Relaxed structures: Rb5AgO2Te

One point defect at a time was put into Rb5AgO2Te: O vacancy; Ag vacancy; Te-on-Ag antisite. The perfect cell has 36 atoms. Its lattice was held, and the atoms relaxed.

Rb5AgO2Te (P4/mmm), relaxed in r2SCAN+D3(BJ)-ATM:
{"group": "P4/mmm", "cell": {"a": 5.619, "c": 9.558}, "sites": [["Ag", "1b", 0, 0, 0.5], ["O", "2g", 0, 0, 0.2901], ["Rb", "1a", 0, 0, 0], ["Rb", "4i", 0, 0.5, 0.2606], ["Te", "1c", 0.5, 0.5, 0]]}

A neutral O vacancy in Rb5AgO2Te (P4/mmm), 36-atom cell, relaxed in r2SCAN:
{"group": "I4mm", "cell": {"a": 11.313, "c": 19.202}, "sites": [["Ag", "2a", 0, 0, 0.2495], ["Ag", "2a", 0, 0, 0.7516], ["Ag", "4b", 0, 0.5, 0.25], ["O", "2a", 0, 0, 0.3625], ["O", "2a", 0, 0, 0.6472], ["O", "2a", 0, 0, 0.8562], ["O", "4b", 0, 0.5, 0.1448], ["O", "4b", 0, 0.5, 0.3545], ["Rb", "2a", 0, 0, 0.5025], ["Rb", "2a", 0, 0, 0.993], ["Rb", "4b", 0, 0.5, 0.4975], ["Rb", "8d", 0, 0.2457, 0.3689], ["Rb", "8d", 0, 0.249, 0.6304], ["Rb", "8d", 0, 0.2521, 0.8682], ["Rb", "8d", 0, 0.2612, 0.1308], ["Te", "8c", 0.2468, 0.2468, 0.0014]]}

A neutral O vacancy in Rb5AgO2Te (P4/mmm), 36-atom cell, relaxed in PBEsol:
{"group": "I4mm", "cell": {"a": 11.218, "c": 18.977}, "sites": [["Ag", "2a", 0, 0, 0.2484], ["Ag", "2a", 0, 0, 0.7516], ["Ag", "4b", 0, 0.5, 0.25], ["O", "2a", 0, 0, 0.3615], ["O", "2a", 0, 0, 0.6467], ["O", "2a", 0, 0, 0.8568], ["O", "4b", 0, 0.5, 0.1443], ["O", "4b", 0, 0.5, 0.3549], ["Rb", "2a", 0, 0, 0.5022], ["Rb", "2a", 0, 0, 0.9934], ["Rb", "4b", 0, 0.5, 0.4977], ["Rb", "8d", 0, 0.2459, 0.369], ["Rb", "8d", 0, 0.2491, 0.6302], ["Rb", "8d", 0, 0.252, 0.8686], ["Rb", "8d", 0, 0.2605, 0.131], ["Te", "8c", 0.2469, 0.2469, 0.0014]]}

A neutral O vacancy in Rb5AgO2Te (P4/mmm), 36-atom cell, relaxed in r2SCAN+D3(BJ)-ATM:
{"group": "I4mm", "cell": {"a": 11.237, "c": 19.117}, "sites": [["Ag", "2a", 0, 0, 0.2486], ["Ag", "2a", 0, 0, 0.7519], ["Ag", "4b", 0, 0.5, 0.2499], ["O", "2a", 0, 0, 0.362], ["O", "2a", 0, 0, 0.6472], ["O", "2a", 0, 0, 0.8568], ["O", "4b", 0, 0.5, 0.1444], ["O", "4b", 0, 0.5, 0.3546], ["Rb", "2a", 0, 0, 0.5024], ["Rb", "2a", 0, 0, 0.9939], ["Rb", "4b", 0, 0.5, 0.4977], ["Rb", "8d", 0, 0.2459, 0.3687], ["Rb", "8d", 0, 0.249, 0.6306], ["Rb", "8d", 0, 0.252, 0.8682], ["Rb", "8d", 0, 0.2604, 0.1309], ["Te", "8c", 0.247, 0.247, 0.0014]]}

A neutral Ag vacancy in Rb5AgO2Te (P4/mmm), 36-atom cell, spin-polarized, relaxed in r2SCAN:
{"group": "I4/mmm", "cell": {"a": 11.313, "c": 19.202}, "sites": [["Ag", "2b", 0, 0, 0.5], ["Ag", "4c", 0, 0.5, 0], ["O", "4e", 0, 0, 0.1121], ["O", "4e", 0, 0, 0.3955], ["O", "8g", 0, 0.5, 0.1046], ["Rb", "4d", 0, 0.5, 0.25], ["Rb", "4e", 0, 0, 0.2523], ["Rb", "16n", 0, 0.2477, 0.1189], ["Rb", "16n", 0, 0.2504, 0.3799], ["Te", "8f", 0.25, 0.25, 0.25]]}

A neutral Ag vacancy in Rb5AgO2Te (P4/mmm), 36-atom cell, spin-polarized, relaxed in PBEsol:
{"group": "I4/mmm", "cell": {"a": 11.218, "c": 18.977}, "sites": [["Ag", "2b", 0, 0, 0.5], ["Ag", "4c", 0, 0.5, 0], ["O", "4e", 0, 0, 0.1148], ["O", "4e", 0, 0, 0.3954], ["O", "8g", 0, 0.5, 0.1047], ["Rb", "4d", 0, 0.5, 0.25], ["Rb", "4e", 0, 0, 0.2535], ["Rb", "16n", 0, 0.2434, 0.1194], ["Rb", "16n", 0, 0.2505, 0.3794], ["Te", "8f", 0.25, 0.25, 0.25]]}

A neutral Ag vacancy in Rb5AgO2Te (P4/mmm), 36-atom cell, spin-polarized, relaxed in r2SCAN+D3(BJ)-ATM:
{"group": "I4/mmm", "cell": {"a": 11.237, "c": 19.117}, "sites": [["Ag", "2b", 0, 0, 0.5], ["Ag", "4c", 0, 0.5, 0], ["O", "4e", 0, 0, 0.1106], ["O", "4e", 0, 0, 0.3951], ["O", "8g", 0, 0.5, 0.1049], ["Rb", "4d", 0, 0.5, 0.25], ["Rb", "4e", 0, 0, 0.2516], ["Rb", "16n", 0, 0.2477, 0.1182], ["Rb", "16n", 0, 0.2503, 0.3799], ["Te", "8f", 0.25, 0.25, 0.25]]}

A neutral Te-on-Ag antisite in Rb5AgO2Te (P4/mmm), 36-atom cell, spin-polarized, relaxed in r2SCAN:
{"group": "I4/mmm", "cell": {"a": 11.313, "c": 19.202}, "sites": [["Ag", "2b", 0, 0, 0.5], ["Ag", "4c", 0, 0.5, 0], ["O", "4e", 0, 0, 0.1104], ["O", "4e", 0, 0, 0.3957], ["O", "8g", 0, 0.5, 0.1048], ["Rb", "4d", 0, 0.5, 0.25], ["Rb", "4e", 0, 0, 0.2537], ["Rb", "16n", 0, 0.2504, 0.3808], ["Rb", "16n", 0, 0.2523, 0.12], ["Te", "2a", 0, 0, 0], ["Te", "8f", 0.25, 0.25, 0.25]]}

A neutral Te-on-Ag antisite in Rb5AgO2Te (P4/mmm), 36-atom cell, spin-polarized, relaxed in PBEsol:
{"group": "I4/mmm", "cell": {"a": 11.218, "c": 18.977}, "sites": [["Ag", "2b", 0, 0, 0.5], ["Ag", "4c", 0, 0.5, 0], ["O", "4e", 0, 0, 0.1119], ["O", "4e", 0, 0, 0.3952], ["O", "8g", 0, 0.5, 0.1053], ["Rb", "4d", 0, 0.5, 0.25], ["Rb", "4e", 0, 0, 0.254], ["Rb", "16n", 0, 0.2505, 0.3805], ["Rb", "16n", 0, 0.2519, 0.1201], ["Te", "2a", 0, 0, 0], ["Te", "8f", 0.25, 0.25, 0.25]]}

A neutral Te-on-Ag antisite in Rb5AgO2Te (P4/mmm), 36-atom cell, spin-polarized, relaxed in r2SCAN+D3(BJ)-ATM:
{"group": "I4/mmm", "cell": {"a": 11.237, "c": 19.117}, "sites": [["Ag", "2b", 0, 0, 0.5], ["Ag", "4c", 0, 0.5, 0], ["O", "4e", 0, 0, 0.1106], ["O", "4e", 0, 0, 0.3954], ["O", "8g", 0, 0.5, 0.1051], ["Rb", "4d", 0, 0.5, 0.25], ["Rb", "4e", 0, 0, 0.2537], ["Rb", "16n", 0, 0.2503, 0.381], ["Rb", "16n", 0, 0.2524, 0.1201], ["Te", "2a", 0, 0, 0], ["Te", "8f", 0.25, 0.25, 0.25]]}
